Relaxed structures: YSc2In2N5

Biaxial strain was applied to YSc2In2N5 in the (11-20) plane. Positive strain is tensile. Indices refer to the conventional cell of the ordered crystal (R-3m). The atoms and the rest of the lattice relaxed, so that the only stress is the imposed one.

YSc2In2N5 (R-3m), -1% biaxial strain in the (11-20) plane, relaxed in PBEsol (Quantum ESPRESSO):
{"group": "C2/m", "cell": {"a": 5.646, "b": 3.313, "c": 13.103, "beta": 98.26}, "sites": [["In", "4i", 0.0985, 0.5, 0.7926], ["N", "2d", 0, 0.5, 0.5], ["N", "4i", 0.1032, 0, 0.3105], ["N", "4i", 0.2002, 0.5, 0.105], ["Sc", "4i", 0.1999, 0, 0.5971], ["Y", "2a", 0, 0, 0]]}

YSc2In2N5 (R-3m), -0.5% biaxial strain in the (11-20) plane, relaxed in PBEsol (Quantum ESPRESSO):
{"group": "C2/m", "cell": {"a": 5.675, "b": 3.303, "c": 13.169, "beta": 98.26}, "sites": [["In", "4i", 0.0981, 0.5, 0.7927], ["N", "2d", 0, 0.5, 0.5], ["N", "4i", 0.1033, 0, 0.3105], ["N", "4i", 0.2009, 0.5, 0.1049], ["Sc", "4i", 0.1995, 0, 0.5971], ["Y", "2a", 0, 0, 0]]}

YSc2In2N5 (R-3m), +0.5% biaxial strain in the (11-20) plane, relaxed in PBEsol (Quantum ESPRESSO):
{"group": "C2/m", "cell": {"a": 5.732, "b": 3.283, "c": 13.301, "beta": 98.26}, "sites": [["In", "4i", 0.0971, 0.5, 0.7928], ["N", "2d", 0, 0.5, 0.5], ["N", "4i", 0.1036, 0, 0.3104], ["N", "4i", 0.2023, 0.5, 0.1048], ["Sc", "4i", 0.1985, 0, 0.5971], ["Y", "2a", 0, 0, 0]]}

YSc2In2N5 (R-3m), +1% biaxial strain in the (11-20) plane, relaxed in PBEsol (Quantum ESPRESSO):
{"group": "C2/m", "cell": {"a": 5.76, "b": 3.274, "c": 13.367, "beta": 98.26}, "sites": [["In", "4i", 0.0965, 0.5, 0.7929], ["N", "2d", 0, 0.5, 0.5], ["N", "4i", 0.1038, 0, 0.3104], ["N", "4i", 0.203, 0.5, 0.1047], ["Sc", "4i", 0.1979, 0, 0.5971], ["Y", "2a", 0, 0, 0]]}

YSc2In2N5 (R-3m), +1% biaxial strain in the (11-20) plane, other dimensions held, relaxed in PBEsol (Quantum ESPRESSO):
{"group": "C2/m", "cell": {"a": 5.76, "b": 3.293, "c": 13.367, "beta": 98.26}, "sites": [["In", "4i", 0.0969, 0.5, 0.7929], ["N", "2d", 0, 0.5, 0.5], ["N", "4i", 0.1037, 0, 0.3103], ["N", "4i", 0.2025, 0.5, 0.1046], ["Sc", "4i", 0.1983, 0, 0.5971], ["Y", "2a", 0, 0, 0]]}
